CaZn3SeTeS2 (Pmm2)

CaZn3SeTeS2 was built from MgZn3SeTe3 (Pmm2; itself made from ZnTe by substitution) by replacing Mg by Be, then replacing 66.7% of the Te by S in an ordered pattern, then replacing Be by Ca.

Structure relaxed by r2SCAN in our DFT code. Also run on that structure: GLLB-SC (GPAW). Relaxed separately: the hybrid HSE06 (our DFT code) and PBEsol (our DFT code).

Computing times, on virtual CPUs of a shared AMD EPYC server
Method | k-points | One run
r2SCAN (our DFT code) | 7×4×5 | 60 s on 1 CPU
PBEsol (our DFT code) | 7×4×5 | 37 s on 1 CPU
GLLB-SC (GPAW) | 7×4×5 | not given
HSE06 (our DFT code) | 4×2×3 | 67 s on 1 CPU
One run is the wall time to compute the 8-atom cell from scratch, at fixed geometry with those k-points, plus any analysis of its bands, orbitals and charges, which differs between methods. Semilocal runs correct the energies, forces and stresses of HSE06 (our DFT code) for a coarse k-mesh, and a single run's time leaves them out.

Spin-orbit coupling is left out of the properties listed below, though the crystal holds Te. The formation energy's elemental references include the S8 molecule. The HSE06 k-mesh is coarse, which can put its gap about 0.05 eV off.

data_CaZn3SeTeS2
_symmetry_space_group_name_H-M 'Pmm2'
_symmetry_Int_Tables_number 25
_cell_length_a 4.089
_cell_length_b 8.391
_cell_length_c 5.86
_cell_angle_alpha 90
_cell_angle_beta 90
_cell_angle_gamma 90
loop_
_atom_site_label
_atom_site_fract_x
_atom_site_fract_y
_atom_site_fract_z
Ca1 0.5 0.5 0.9926
Zn1 0 0.2427 0.5196
Zn2 0.5 0 0.9541
Se1 0 0.5 0.3176
Te1 0 0 0.2334
S1 0.5 0.2299 0.7315

Ca has 2 S at 2.73 and 2 Se at 2.79 Å.

At 0 K, r2SCAN finds no imaginary vibration at the zone centre.

Property | r2SCAN | HSE06 | PBEsol | GLLB-SC
Band gap (eV) | 1.53 | 1.99 | 1.03 | 2.14
Formation energy (eV/atom) | −1.087 | −1.075 | −0.898 | n/a
Volume per atom (Å³) | 25.14 | 25.52 | 24.58 | n/a
Mean static permittivity | 9.0 | n/a | n/a | n/a
Bulk modulus (GPa) | n/a | 54 | 56 | n/a
Harmonic-mean electron mass (m_e) | 0.219 | 0.215 | 0.183 | 0.212
Long-wavelength refractive index | 2.37 | n/a | n/a | n/a

In r2SCAN the gap is nearly direct; the valence edge is mainly Te p. HLE16 in the program VASP disagrees on the harmonic-mean electron mass, giving 0.313 m_e.